Magnetic moments of Eu2Re3Ru (P63/mmc)

The starting structure is that of ErRe2 (P63/mmc), with Er replaced by Eu, and the Re on one of its sites replaced by Ru.

Method
VASP relaxed the atoms and the lattice in PBE+U, with PBE PAW potentials (Ru_pv, Eu, Re), a 520 eV cutoff, Gaussian smearing of 0.1 eV, U = 6 eV on Eu f and 6×6×3 k-points along the computed cell's own vectors. The spins are collinear and spin–orbit coupling is left out, so no moment has an orbital part. An atom's moment is the part within a sphere round it, so the atoms' moments needn't add up to the cell's. In a test, a search of spin orders like the one below ended with antiparallel spins for three in four known antiferromagnets, and with parallel ones for seven in eight ferromagnets.

Computing times, on virtual CPUs of a shared Intel Xeon server
Method | k-points | Work | Runs | Total CPU time
PBE+U (VASP) | 6×6×3 | 1 cell of 12 atoms, relaxed | 7 | 35 h
A total includes any relaxation, mostly from another method's geometry, and further runs for band edges, spin states, other properties or references, whose cells and meshes can differ.

The PBE+U formation energy is against the pure elements, each relaxed by the same method, and has no fitted corrections. In a test on known compounds, such values lay typically 0.05 eV per atom from measured enthalpies, and over 0.18 in one case of ten.

Structure
The crystal is hexagonal (P63/mmc). Its 12-atom cell in fractional coordinates:
a, b, c = 5.353, 5.353, 9.326 Å; α, β, γ = 90°, 90°, 120°
Ru 0 0 0.5
Ru 0 0 0
Eu 0.3333 0.6667 0.4398
Eu 0.6667 0.3333 0.5602
Eu 0.6667 0.3333 0.9398
Eu 0.3333 0.6667 0.0602
Re 0.8292 0.1708 0.25
Re 0.8292 0.6584 0.25
Re 0.3416 0.1708 0.25
Re 0.1708 0.8292 0.75
Re 0.1708 0.3416 0.75
Re 0.6584 0.8292 0.75

Spin moments in μB, in the same order of atoms:
PBE+U: −0.20 −0.20 6.63 6.63 6.63 6.63 −0.06 −0.06 −0.06 −0.06 −0.06 −0.06

Results
Property | Method and value
Net spin moment of the 12-atom cell | PBE+U gives 27.39 μB
Formation energy | PBE+U gives 0.336 eV/atom
Volume | PBE+U gives 19.29 Å³ per atom

In PBE+U the state given has parallel spins, and no gap or one of under 0.1 eV. Its spins started with sizes of 7 μB on Eu. The crystal was first relaxed from a start with parallel spins, and one other pattern of signs was then tried at that geometry. The first state is the one given. The other had antiparallel spins that cancel, and lay 13 meV per atom of Eu above it. An order that wasn't tried may lie lower. The relaxation kept the symmetry of the atoms and their starting spins. Any distortions of under 0.02 Å were then averaged out.

As the formation energy is positive, the crystal is unstable against its elements in this method.